Tetragonal La2MnN2Cl2 from first principles

This crystal was derived from Ce2MnN2Cl2 (Fmmm; itself made from La2CuO4 by substitution) by replacing Ce by La.

Method
We optimised the atoms and lattice with plane-wave PBEsol in VASP, keeping the symmetry. For comparison we relaxed it with the machine-learned potential MACE-MPA-0.

Computing times, on virtual CPUs of a shared server
Method | k-points | One run
PBEsol (VASP) | 10×10×10 | 1.9 min on 12 CPUs
MACE-MPA-0 | n/a | under 1 s on 1 CPU
One run is the wall time to compute the 7-atom cell from scratch, at fixed geometry with those k-points, plus any analysis of its bands, orbitals and charges, which differs between methods.

The density of states is a broadened average over interpolated bands, and can be 20% or more from the value at the Fermi level itself. The formation energy's elemental references include antiferromagnetic fcc Mn. The spins were started parallel, and another order may lie lower.

Structure
The crystal is tetragonal (I4/mmm). Its primitive cell in extended XYZ format, in Å:
7
Lattice="0 2.7746 -2.7746 0 2.7746 2.7746 7.8722 0 -2.7746" pbc="T T T"
N 0 1.387 -1.387
N 0 1.387 1.387
Cl 2.983 2.775 -2.775
Cl 4.889 2.775 0
Mn 0 0 0
La 6.265 2.775 -2.775
La 1.607 2.775 0

Properties
Property | PBEsol | MACE-MPA-0
Formation energy (eV/atom) | −1.653 | −1.646
Spin moment per atom (μB) | 0.44 | n/a
Volume per atom (Å³) | 17.31 | 19.46
Bulk modulus (GPa) | n/a | 39
Density of states at E_F (states/eV per atom) | 0.34 | n/a

It has no band gap in PBEsol, and the states at the Fermi level are mainly Mn d.

Stability
At 0 K, MACE-MPA-0 finds no imaginary vibration in a supercell of 28 atoms.